Relaxed structures: PtNi2

In PtNi2, every Ni atom was replaced by Fe or Cu. Each began in the structure of PtNi2, and the atoms and the lattice relaxed within its symmetry.

PtNi2 (C2/m), spin-polarized, relaxed in PBE (VASP):
{"group": "C2/m", "cell": {"a": 11.209, "b": 2.674, "c": 5.234, "beta": 104.29}, "sites": [["Ni", "4i", 0, 0.5, 0.2659], ["Ni", "4i", 0.1627, 0, 0.582], ["Pt", "4i", 0.161, 0, 0.0901]]}

PtFe2 (C2/m), spin-polarized, relaxed in PBE (VASP):
{"group": "C2/m", "cell": {"a": 11.43, "b": 2.7, "c": 5.348, "beta": 102.83}, "sites": [["Fe", "4i", 0.0007, 0.5, 0.2691], ["Fe", "4i", 0.1718, 0, 0.5908], ["Pt", "4i", 0.1584, 0, 0.0865]]}

PtCu2 (C2/m), relaxed in PBE (VASP):
{"group": "C2/m", "cell": {"a": 11.412, "b": 2.724, "c": 5.316, "beta": 104.34}, "sites": [["Cu", "4i", 0.0005, 0.5, 0.2605], ["Cu", "4i", 0.1634, 0, 0.583], ["Pt", "4i", 0.1628, 0, 0.0897]]}

PtCu2 (C2/m), held on the lattice of PtNi2, relaxed in PBE (VASP):
{"group": "C2/m", "cell": {"a": 11.208, "b": 2.674, "c": 5.234, "beta": 104.29}, "sites": [["Cu", "4i", 0, 0.5, 0.2635], ["Cu", "4i", 0.1638, 0, 0.5826], ["Pt", "4i", 0.1617, 0, 0.0889]]}
